Relaxed structures: Fe3Al2Sn

In Fe3Al2Sn, every Fe atom was replaced by Mn, Ni or Ru. Each began in the structure of Fe3Al2Sn, and the atoms and the lattice relaxed within its symmetry.

Fe3Al2Sn (P-3m1), spin-polarized, relaxed in r2SCAN (our DFT code):
{"group": "P-3m1", "cell": {"a": 4.303, "c": 5.162}, "sites": [["Al", "2d", "1/3", "2/3", 0.8614], ["Fe", "1a", 0, 0, 0], ["Fe", "2d", "1/3", "2/3", 0.354], ["Sn", "1b", 0, 0, 0.5]]}

Fe3Al2Sn (P-3m1), spin-polarized, relaxed in HSE06 (our DFT code):
{"group": "P-3m1", "cell": {"a": 4.391, "c": 5.22}, "sites": [["Al", "2d", "1/3", "2/3", 0.8592], ["Fe", "1a", 0, 0, 0], ["Fe", "2d", "1/3", "2/3", 0.3618], ["Sn", "1b", 0, 0, 0.5]]}

Mn3Al2Sn (P-3m1), spin-polarized, unstable to distortion according to a learned potential, relaxed in PBEsol (our DFT code):
{"group": "P-3m1", "cell": {"a": 4.209, "c": 5.19}, "sites": [["Al", "2d", "1/3", "2/3", 0.8495], ["Mn", "1a", 0, 0, 0], ["Mn", "2d", "1/3", "2/3", 0.3309], ["Sn", "1b", 0, 0, 0.5]]}

Mn3Al2Sn (P-3m1), spin-polarized, unstable to distortion according to a learned potential, relaxed in LDA (VASP):
{"group": "P-3m1", "cell": {"a": 4.175, "c": 5.139}, "sites": [["Al", "2d", "1/3", "2/3", 0.8497], ["Mn", "1a", 0, 0, 0], ["Mn", "2d", "1/3", "2/3", 0.3312], ["Sn", "1b", 0, 0, 0.5]]}

Mn3Al2Sn (P-3m1), spin-polarized, unstable to distortion according to a learned potential, relaxed in HSE06 (our DFT code) (doubtful: it relaxed to a cell whose proportions differ from the given one's by over 8%):
{"group": "P-3m1", "cell": {"a": 4.447, "c": 6.313}, "sites": [["Al", "2d", "1/3", "2/3", 0.8683], ["Mn", "1a", 0, 0, 0], ["Mn", "2d", "1/3", "2/3", 0.3146], ["Sn", "1b", 0, 0, 0.5]]}

Ni3Al2Sn (P-3m1), relaxed in PBEsol (our DFT code):
{"group": "P-3m1", "cell": {"a": 4.145, "c": 5.203}, "sites": [["Al", "2d", "1/3", "2/3", 0.8442], ["Ni", "1a", 0, 0, 0], ["Ni", "2d", "1/3", "2/3", 0.3101], ["Sn", "1b", 0, 0, 0.5]]}

Ni3Al2Sn (P-3m1), relaxed in LDA (VASP):
{"group": "P-3m1", "cell": {"a": 4.109, "c": 5.172}, "sites": [["Al", "2d", "1/3", "2/3", 0.8449], ["Ni", "1a", 0, 0, 0], ["Ni", "2d", "1/3", "2/3", 0.3088], ["Sn", "1b", 0, 0, 0.5]]}

Ni3Al2Sn (P-3m1), relaxed in HSE06 (our DFT code):
{"group": "P-3m1", "cell": {"a": 4.164, "c": 5.173}, "sites": [["Al", "2d", "1/3", "2/3", 0.8426], ["Ni", "1a", 0, 0, 0], ["Ni", "2d", "1/3", "2/3", 0.311], ["Sn", "1b", 0, 0, 0.5]]}

Ru3Al2Sn (P-3m1), relaxed in PBEsol (our DFT code):
{"group": "P-3m1", "cell": {"a": 4.31, "c": 5.302}, "sites": [["Al", "2d", "1/3", "2/3", 0.846], ["Ru", "1a", 0, 0, 0], ["Ru", "2d", "1/3", "2/3", 0.3286], ["Sn", "1b", 0, 0, 0.5]]}

Ru3Al2Sn (P-3m1), relaxed in LDA (VASP):
{"group": "P-3m1", "cell": {"a": 4.288, "c": 5.275}, "sites": [["Al", "2d", "1/3", "2/3", 0.8464], ["Ru", "1a", 0, 0, 0], ["Ru", "2d", "1/3", "2/3", 0.3288], ["Sn", "1b", 0, 0, 0.5]]}

Ru3Al2Sn (P-3m1), relaxed in HSE06 (our DFT code):
{"group": "P-3m1", "cell": {"a": 4.305, "c": 5.295}, "sites": [["Al", "2d", "1/3", "2/3", 0.8474], ["Ru", "1a", 0, 0, 0], ["Ru", "2d", "1/3", "2/3", 0.3288], ["Sn", "1b", 0, 0, 0.5]]}

Ru3Al2Sn (P-3m1), held on the lattice of Fe3Al2Sn, relaxed in r2SCAN (our DFT code):
{"group": "P-3m1", "cell": {"a": 4.303, "c": 5.163}, "sites": [["Al", "2d", "1/3", "2/3", 0.8443], ["Ru", "1a", 0, 0, 0], ["Ru", "2d", "1/3", "2/3", 0.3298], ["Sn", "1b", 0, 0, 0.5]]}

Ru3Al2Sn (P-3m1), held on the lattice of Fe3Al2Sn, relaxed in PBEsol (our DFT code):
{"group": "P-3m1", "cell": {"a": 4.128, "c": 5.086}, "sites": [["Al", "2d", "1/3", "2/3", 0.842], ["Ru", "1a", 0, 0, 0], ["Ru", "2d", "1/3", "2/3", 0.3263], ["Sn", "1b", 0, 0, 0.5]]}

Ru3Al2Sn (P-3m1), held on the lattice of Fe3Al2Sn, relaxed in LDA (VASP):
{"group": "P-3m1", "cell": {"a": 4.096, "c": 5.049}, "sites": [["Al", "2d", "1/3", "2/3", 0.8425], ["Ru", "1a", 0, 0, 0], ["Ru", "2d", "1/3", "2/3", 0.3265], ["Sn", "1b", 0, 0, 0.5]]}

Ru3Al2Sn (P-3m1), held on the lattice of Fe3Al2Sn, relaxed in HSE06 (our DFT code):
{"group": "P-3m1", "cell": {"a": 4.392, "c": 5.219}, "sites": [["Al", "2d", "1/3", "2/3", 0.8466], ["Ru", "1a", 0, 0, 0], ["Ru", "2d", "1/3", "2/3", 0.3316], ["Sn", "1b", 0, 0, 0.5]]}
